Relaxed structures: W4Te7S

Biaxial strain was applied to W4Te7S in the (001) plane. Positive strain is tensile. Indices refer to the conventional cell of the ordered crystal (Pm). The atoms and the rest of the lattice relaxed, so that the only stress is the imposed one.

W4Te7S (Pm), -1.5% biaxial strain in the (001) plane, relaxed in r2SCAN+D3(BJ):
{"group": "Pm", "cell": {"a": 6.073, "b": 3.402, "c": 14.355, "beta": 91.77}, "sites": [["S", "1a", 0.1754, 0, 0.407], ["Te", "1a", 0.3088, 0, 0.8483], ["Te", "1a", 0.6748, 0, 0.0995], ["Te", "1a", 0.852, 0, 0.629], ["Te", "1b", 0.1704, 0.5, 0.1438], ["Te", "1b", 0.3447, 0.5, 0.5959], ["Te", "1b", 0.6665, 0.5, 0.3395], ["Te", "1b", 0.8037, 0.5, 0.8902], ["W", "1a", 0.0613, 0, 0.003], ["W", "1a", 0.5727, 0, 0.4791], ["W", "1b", 0.4172, 0.5, 0.9883], ["W", "1b", 0.9526, 0.5, 0.4903]]}

W4Te7S (Pm), -1.5% biaxial strain in the (001) plane, relaxed in rVV10:
{"group": "Pm", "cell": {"a": 6.164, "b": 3.46, "c": 14.457, "beta": 91.22}, "sites": [["S", "1a", 0.1754, 0, 0.406], ["Te", "1a", 0.3124, 0, 0.8466], ["Te", "1a", 0.673, 0, 0.1006], ["Te", "1a", 0.8477, 0, 0.6303], ["Te", "1b", 0.1694, 0.5, 0.1465], ["Te", "1b", 0.3419, 0.5, 0.5968], ["Te", "1b", 0.668, 0.5, 0.3373], ["Te", "1b", 0.808, 0.5, 0.8894], ["W", "1a", 0.0632, 0, 0.0038], ["W", "1a", 0.5723, 0, 0.4784], ["W", "1b", 0.4176, 0.5, 0.9884], ["W", "1b", 0.9511, 0.5, 0.4898]]}

W4Te7S (Pm), -0.75% biaxial strain in the (001) plane, relaxed in r2SCAN+D3(BJ):
{"group": "Pm", "cell": {"a": 6.118, "b": 3.428, "c": 14.268, "beta": 91.39}, "sites": [["S", "1a", 0.1751, 0, 0.4071], ["Te", "1a", 0.3121, 0, 0.8483], ["Te", "1a", 0.6736, 0, 0.0992], ["Te", "1a", 0.8491, 0, 0.6288], ["Te", "1b", 0.1692, 0.5, 0.1443], ["Te", "1b", 0.3423, 0.5, 0.5954], ["Te", "1b", 0.6674, 0.5, 0.3391], ["Te", "1b", 0.807, 0.5, 0.8908], ["W", "1a", 0.0626, 0, 0.0034], ["W", "1a", 0.572, 0, 0.4789], ["W", "1b", 0.418, 0.5, 0.9884], ["W", "1b", 0.9515, 0.5, 0.4899]]}

W4Te7S (Pm), -0.75% biaxial strain in the (001) plane, relaxed in rVV10:
{"group": "Pm", "cell": {"a": 6.211, "b": 3.486, "c": 14.356, "beta": 91.07}, "sites": [["S", "1a", 0.1763, 0, 0.406], ["Te", "1a", 0.3123, 0, 0.8465], ["Te", "1a", 0.6707, 0, 0.1004], ["Te", "1a", 0.8483, 0, 0.6303], ["Te", "1b", 0.1674, 0.5, 0.1471], ["Te", "1b", 0.3429, 0.5, 0.5964], ["Te", "1b", 0.6697, 0.5, 0.3368], ["Te", "1b", 0.808, 0.5, 0.8899], ["W", "1a", 0.0625, 0, 0.0042], ["W", "1a", 0.5737, 0, 0.4782], ["W", "1b", 0.416, 0.5, 0.9885], ["W", "1b", 0.9523, 0.5, 0.4895]]}

W4Te7S (Pm), +0.75% biaxial strain in the (001) plane, relaxed in r2SCAN+D3(BJ):
{"group": "Pm", "cell": {"a": 6.21, "b": 3.48, "c": 14.06, "beta": 90.87}, "sites": [["S", "1a", 0.1757, 0, 0.407], ["Te", "1a", 0.3144, 0, 0.8483], ["Te", "1a", 0.6694, 0, 0.099], ["Te", "1a", 0.8472, 0, 0.6285], ["Te", "1b", 0.1662, 0.5, 0.1461], ["Te", "1b", 0.3415, 0.5, 0.5943], ["Te", "1b", 0.6707, 0.5, 0.3378], ["Te", "1b", 0.8101, 0.5, 0.8922], ["W", "1a", 0.0626, 0, 0.0047], ["W", "1a", 0.5728, 0, 0.4782], ["W", "1b", 0.4169, 0.5, 0.989], ["W", "1b", 0.9523, 0.5, 0.4887]]}

W4Te7S (Pm), +0.75% biaxial strain in the (001) plane, relaxed in rVV10:
{"group": "Pm", "cell": {"a": 6.304, "b": 3.539, "c": 14.125, "beta": 90.75}, "sites": [["S", "1a", 0.1762, 0, 0.4057], ["Te", "1a", 0.3137, 0, 0.8463], ["Te", "1a", 0.6674, 0, 0.1003], ["Te", "1a", 0.8476, 0, 0.6302], ["Te", "1b", 0.1652, 0.5, 0.1492], ["Te", "1b", 0.3429, 0.5, 0.5955], ["Te", "1b", 0.6715, 0.5, 0.3352], ["Te", "1b", 0.8103, 0.5, 0.8911], ["W", "1a", 0.0627, 0, 0.0055], ["W", "1a", 0.5745, 0, 0.4774], ["W", "1b", 0.4148, 0.5, 0.9891], ["W", "1b", 0.9531, 0.5, 0.4883]]}

W4Te7S (Pm), +1.5% biaxial strain in the (001) plane, relaxed in r2SCAN+D3(BJ):
{"group": "Pm", "cell": {"a": 6.257, "b": 3.506, "c": 13.948, "beta": 90.76}, "sites": [["S", "1a", 0.1755, 0, 0.4067], ["Te", "1a", 0.3149, 0, 0.8484], ["Te", "1a", 0.6682, 0, 0.0992], ["Te", "1a", 0.8467, 0, 0.6283], ["Te", "1b", 0.1655, 0.5, 0.1473], ["Te", "1b", 0.3415, 0.5, 0.5937], ["Te", "1b", 0.6716, 0.5, 0.3368], ["Te", "1b", 0.811, 0.5, 0.8929], ["W", "1a", 0.0627, 0, 0.0054], ["W", "1a", 0.5731, 0, 0.4776], ["W", "1b", 0.4165, 0.5, 0.9895], ["W", "1b", 0.9528, 0.5, 0.488]]}

W4Te7S (Pm), +1.5% biaxial strain in the (001) plane, relaxed in rVV10:
{"group": "Pm", "cell": {"a": 6.351, "b": 3.565, "c": 14.005, "beta": 90.66}, "sites": [["S", "1a", 0.1756, 0, 0.4054], ["Te", "1a", 0.3146, 0, 0.8461], ["Te", "1a", 0.6665, 0, 0.1003], ["Te", "1a", 0.8471, 0, 0.6302], ["Te", "1b", 0.1645, 0.5, 0.1502], ["Te", "1b", 0.3429, 0.5, 0.5951], ["Te", "1b", 0.6719, 0.5, 0.3345], ["Te", "1b", 0.8113, 0.5, 0.8917], ["W", "1a", 0.0631, 0, 0.006], ["W", "1a", 0.5745, 0, 0.4771], ["W", "1b", 0.4145, 0.5, 0.9894], ["W", "1b", 0.9535, 0.5, 0.4877]]}

W4Te7S (Pm), +1.5% biaxial strain in the (001) plane, other dimensions held, relaxed in r2SCAN+D3(BJ):
{"group": "Pm", "cell": {"a": 6.257, "b": 3.506, "c": 14.169, "beta": 91.19}, "sites": [["S", "1a", 0.1738, 0, 0.4083], ["Te", "1a", 0.3128, 0, 0.8502], ["Te", "1a", 0.6703, 0, 0.098], ["Te", "1a", 0.8493, 0, 0.6267], ["Te", "1b", 0.1673, 0.5, 0.1444], ["Te", "1b", 0.3433, 0.5, 0.5928], ["Te", "1b", 0.6688, 0.5, 0.3392], ["Te", "1b", 0.809, 0.5, 0.8937], ["W", "1a", 0.0628, 0, 0.0047], ["W", "1a", 0.5732, 0, 0.4782], ["W", "1b", 0.4166, 0.5, 0.9892], ["W", "1b", 0.9526, 0.5, 0.4884]]}

W4Te7S (Pm), +1.5% biaxial strain in the (001) plane, other dimensions held, relaxed in rVV10:
{"group": "Pm", "cell": {"a": 6.352, "b": 3.565, "c": 14.241, "beta": 90.97}, "sites": [["S", "1a", 0.173, 0, 0.407], ["Te", "1a", 0.3144, 0, 0.8482], ["Te", "1a", 0.6694, 0, 0.0993], ["Te", "1a", 0.8478, 0, 0.6283], ["Te", "1b", 0.167, 0.5, 0.1474], ["Te", "1b", 0.3429, 0.5, 0.5939], ["Te", "1b", 0.6686, 0.5, 0.3368], ["Te", "1b", 0.8112, 0.5, 0.8927], ["W", "1a", 0.0645, 0, 0.0055], ["W", "1a", 0.5735, 0, 0.4775], ["W", "1b", 0.416, 0.5, 0.9893], ["W", "1b", 0.9518, 0.5, 0.488]]}
